Computed properties of V5Cr (P4/mmm)

V5Cr was derived from Ta5Mo (P4/mmm) by replacing Mo by Cr, then replacing Ta by V.

Structure relaxed by r2SCAN in our DFT code. Relaxed separately: the hybrid HSE06 (our DFT code), PBEsol (our DFT code) and the machine-learned potential PET-OMat-S.

Computing times, on virtual CPUs of a shared Intel Xeon server
Method | k-points | One run
r2SCAN (our DFT code) | 11×11×4 | 59 s on 1 CPU
PBEsol (our DFT code) | 11×11×4 | 41 s on 1 CPU
mBEEF (VASP) | 11×11×4 | not given
r2SCAN+rVV10 (our DFT code) | 11×11×4 | 28 s on 1 CPU
HSE06 (our DFT code) | 9×9×3 | 84 s on 2 CPUs
PET-OMat-S | n/a | under 1 s on 1 CPU
One run is the wall time to compute the 6-atom cell from scratch, at fixed geometry with those k-points, plus any analysis of its bands, orbitals and charges, which differs between methods.

r2SCAN: This metal's phonons change too much with the k-mesh or smearing to give. The properties listed below are for a state with no moment on Cr. HSE06 tends to make a metal's bands too wide and its moments too large, so a GGA is often nearer to measurement. The density of states is a broadened average over interpolated bands, and can be 20% or more from the value at the Fermi level itself.

Property | r2SCAN | HSE06 | PBEsol | PET-OMat-S
Formation energy (eV/atom) | 0.016 | 0.139 | −0.029 | −0.024
Volume per atom (Å³) | 12.89 | 12.70 | 12.60 | 13.08
Density of states at E_F (states/eV per atom) | 1.44 | 1.08 | 1.47 | n/a
Highest phonon at Γ (cm⁻¹) | n/a | 288 | n/a | 283

It has no band gap in r2SCAN, and the states at the Fermi level are mainly V d. It has none in HSE06 either.

At 0 K, r2SCAN finds it unstable, with imaginary vibration at the zone centre (down to 49i cm⁻¹).

The crystal is tetragonal (P4/mmm). Its primitive cell in JSON:
{"lattice_angstrom": [[2.9462, 0.0, 0.0], [0.0, 2.9462, 0.0], [0.0, 0.0, 8.9077]], "species": ["Cr", "V", "V", "V", "V", "V"], "fractional": [[0.5, 0.5, 0.5], [0.0, 0.0, 0.0], [0.0, 0.0, 0.3418], [0.0, 0.0, 0.6582], [0.5, 0.5, 0.1669], [0.5, 0.5, 0.8331]]}